Relaxed structures: Ga4C3

Biaxial strain was applied to Ga4C3 in the (0001) plane. Positive strain is tensile. The atoms and the rest of the lattice relaxed, so that the only stress is the imposed one.

Ga4C3 (R-3m), relaxed in HSE06:
{"group": "R-3m", "cell": {"a": 3.373, "c": 26.277}, "sites": [["C", "3a", 0, 0, 0], ["C", "6c", 0, 0, 0.2192], ["Ga", "6c", 0, 0, 0.1267], ["Ga", "6c", 0, 0, 0.2945]]}

Ga4C3 (R-3m), relaxed in HISS:
{"group": "R-3m", "cell": {"a": 3.349, "c": 26.089}, "sites": [["C", "3a", 0, 0, 0], ["C", "6c", 0, 0, 0.2193], ["Ga", "6c", 0, 0, 0.1267], ["Ga", "6c", 0, 0, 0.2946]]}

Ga4C3 (R-3m), -1.6% biaxial strain in the (0001) plane, relaxed in HSE06:
{"group": "R-3m", "cell": {"a": 3.319, "c": 26.471}, "sites": [["C", "3a", 0, 0, 0], ["C", "6c", 0, 0, 0.2197], ["Ga", "6c", 0, 0, 0.1265], ["Ga", "6c", 0, 0, 0.2945]]}

Ga4C3 (R-3m), -1.6% biaxial strain in the (0001) plane, relaxed in PBEsol:
{"group": "R-3m", "cell": {"a": 3.313, "c": 26.379}, "sites": [["C", "3a", 0, 0, 0], ["C", "6c", 0, 0, 0.2195], ["Ga", "6c", 0, 0, 0.1268], ["Ga", "6c", 0, 0, 0.2944]]}

Ga4C3 (R-3m), -1.6% biaxial strain in the (0001) plane, relaxed in r2SCAN:
{"group": "R-3m", "cell": {"a": 3.317, "c": 26.49}, "sites": [["C", "3a", 0, 0, 0], ["C", "6c", 0, 0, 0.2198], ["Ga", "6c", 0, 0, 0.1264], ["Ga", "6c", 0, 0, 0.2945]]}

Ga4C3 (R-3m), -1.6% biaxial strain in the (0001) plane, relaxed in HISS:
{"group": "R-3m", "cell": {"a": 3.295, "c": 26.288}, "sites": [["C", "3a", 0, 0, 0], ["C", "6c", 0, 0, 0.2199], ["Ga", "6c", 0, 0, 0.1265], ["Ga", "6c", 0, 0, 0.2946]]}

Ga4C3 (R-3m), -0.8% biaxial strain in the (0001) plane, relaxed in HSE06:
{"group": "R-3m", "cell": {"a": 3.346, "c": 26.372}, "sites": [["C", "3a", 0, 0, 0], ["C", "6c", 0, 0, 0.2195], ["Ga", "6c", 0, 0, 0.1266], ["Ga", "6c", 0, 0, 0.2945]]}

Ga4C3 (R-3m), -0.8% biaxial strain in the (0001) plane, relaxed in PBEsol:
{"group": "R-3m", "cell": {"a": 3.34, "c": 26.287}, "sites": [["C", "3a", 0, 0, 0], ["C", "6c", 0, 0, 0.2192], ["Ga", "6c", 0, 0, 0.1268], ["Ga", "6c", 0, 0, 0.2944]]}

Ga4C3 (R-3m), -0.8% biaxial strain in the (0001) plane, relaxed in r2SCAN:
{"group": "R-3m", "cell": {"a": 3.344, "c": 26.393}, "sites": [["C", "3a", 0, 0, 0], ["C", "6c", 0, 0, 0.2195], ["Ga", "6c", 0, 0, 0.1265], ["Ga", "6c", 0, 0, 0.2945]]}

Ga4C3 (R-3m), -0.8% biaxial strain in the (0001) plane, relaxed in HISS:
{"group": "R-3m", "cell": {"a": 3.322, "c": 26.187}, "sites": [["C", "3a", 0, 0, 0], ["C", "6c", 0, 0, 0.2196], ["Ga", "6c", 0, 0, 0.1266], ["Ga", "6c", 0, 0, 0.2946]]}

Ga4C3 (R-3m), +0.8% biaxial strain in the (0001) plane, relaxed in HSE06:
{"group": "R-3m", "cell": {"a": 3.4, "c": 26.183}, "sites": [["C", "3a", 0, 0, 0], ["C", "6c", 0, 0, 0.2189], ["Ga", "6c", 0, 0, 0.1268], ["Ga", "6c", 0, 0, 0.2945]]}

Ga4C3 (R-3m), +0.8% biaxial strain in the (0001) plane, relaxed in PBEsol:
{"group": "R-3m", "cell": {"a": 3.394, "c": 26.109}, "sites": [["C", "3a", 0, 0, 0], ["C", "6c", 0, 0, 0.2187], ["Ga", "6c", 0, 0, 0.1269], ["Ga", "6c", 0, 0, 0.2945]]}

Ga4C3 (R-3m), +0.8% biaxial strain in the (0001) plane, relaxed in r2SCAN:
{"group": "R-3m", "cell": {"a": 3.398, "c": 26.204}, "sites": [["C", "3a", 0, 0, 0], ["C", "6c", 0, 0, 0.219], ["Ga", "6c", 0, 0, 0.1267], ["Ga", "6c", 0, 0, 0.2945]]}

Ga4C3 (R-3m), +0.8% biaxial strain in the (0001) plane, relaxed in HISS:
{"group": "R-3m", "cell": {"a": 3.376, "c": 25.993}, "sites": [["C", "3a", 0, 0, 0], ["C", "6c", 0, 0, 0.2191], ["Ga", "6c", 0, 0, 0.1269], ["Ga", "6c", 0, 0, 0.2946]]}

Ga4C3 (R-3m), +1.6% biaxial strain in the (0001) plane, relaxed in HSE06:
{"group": "R-3m", "cell": {"a": 3.427, "c": 26.092}, "sites": [["C", "3a", 0, 0, 0], ["C", "6c", 0, 0, 0.2187], ["Ga", "6c", 0, 0, 0.1269], ["Ga", "6c", 0, 0, 0.2945]]}

Ga4C3 (R-3m), +1.6% biaxial strain in the (0001) plane, relaxed in PBEsol:
{"group": "R-3m", "cell": {"a": 3.421, "c": 26.022}, "sites": [["C", "3a", 0, 0, 0], ["C", "6c", 0, 0, 0.2185], ["Ga", "6c", 0, 0, 0.127], ["Ga", "6c", 0, 0, 0.2945]]}

Ga4C3 (R-3m), +1.6% biaxial strain in the (0001) plane, relaxed in r2SCAN:
{"group": "R-3m", "cell": {"a": 3.425, "c": 26.114}, "sites": [["C", "3a", 0, 0, 0], ["C", "6c", 0, 0, 0.2187], ["Ga", "6c", 0, 0, 0.1268], ["Ga", "6c", 0, 0, 0.2945]]}

Ga4C3 (R-3m), +1.6% biaxial strain in the (0001) plane, relaxed in HISS:
{"group": "R-3m", "cell": {"a": 3.403, "c": 25.9}, "sites": [["C", "3a", 0, 0, 0], ["C", "6c", 0, 0, 0.2188], ["Ga", "6c", 0, 0, 0.127], ["Ga", "6c", 0, 0, 0.2946]]}

Ga4C3 (R-3m), +1.6% biaxial strain in the (0001) plane, other dimensions held, relaxed in HSE06:
{"group": "R-3m", "cell": {"a": 3.427, "c": 26.275}, "sites": [["C", "3a", 0, 0, 0], ["C", "6c", 0, 0, 0.2189], ["Ga", "6c", 0, 0, 0.1266], ["Ga", "6c", 0, 0, 0.2945]]}

Ga4C3 (R-3m), +1.6% biaxial strain in the (0001) plane, other dimensions held, relaxed in PBEsol:
{"group": "R-3m", "cell": {"a": 3.421, "c": 26.197}, "sites": [["C", "3a", 0, 0, 0], ["C", "6c", 0, 0, 0.2187], ["Ga", "6c", 0, 0, 0.1268], ["Ga", "6c", 0, 0, 0.2945]]}

Ga4C3 (R-3m), +1.6% biaxial strain in the (0001) plane, other dimensions held, relaxed in r2SCAN:
{"group": "R-3m", "cell": {"a": 3.425, "c": 26.299}, "sites": [["C", "3a", 0, 0, 0], ["C", "6c", 0, 0, 0.2189], ["Ga", "6c", 0, 0, 0.1266], ["Ga", "6c", 0, 0, 0.2945]]}

Ga4C3 (R-3m), +1.6% biaxial strain in the (0001) plane, other dimensions held, relaxed in HISS:
{"group": "R-3m", "cell": {"a": 3.403, "c": 26.089}, "sites": [["C", "3a", 0, 0, 0], ["C", "6c", 0, 0, 0.2191], ["Ga", "6c", 0, 0, 0.1267], ["Ga", "6c", 0, 0, 0.2946]]}
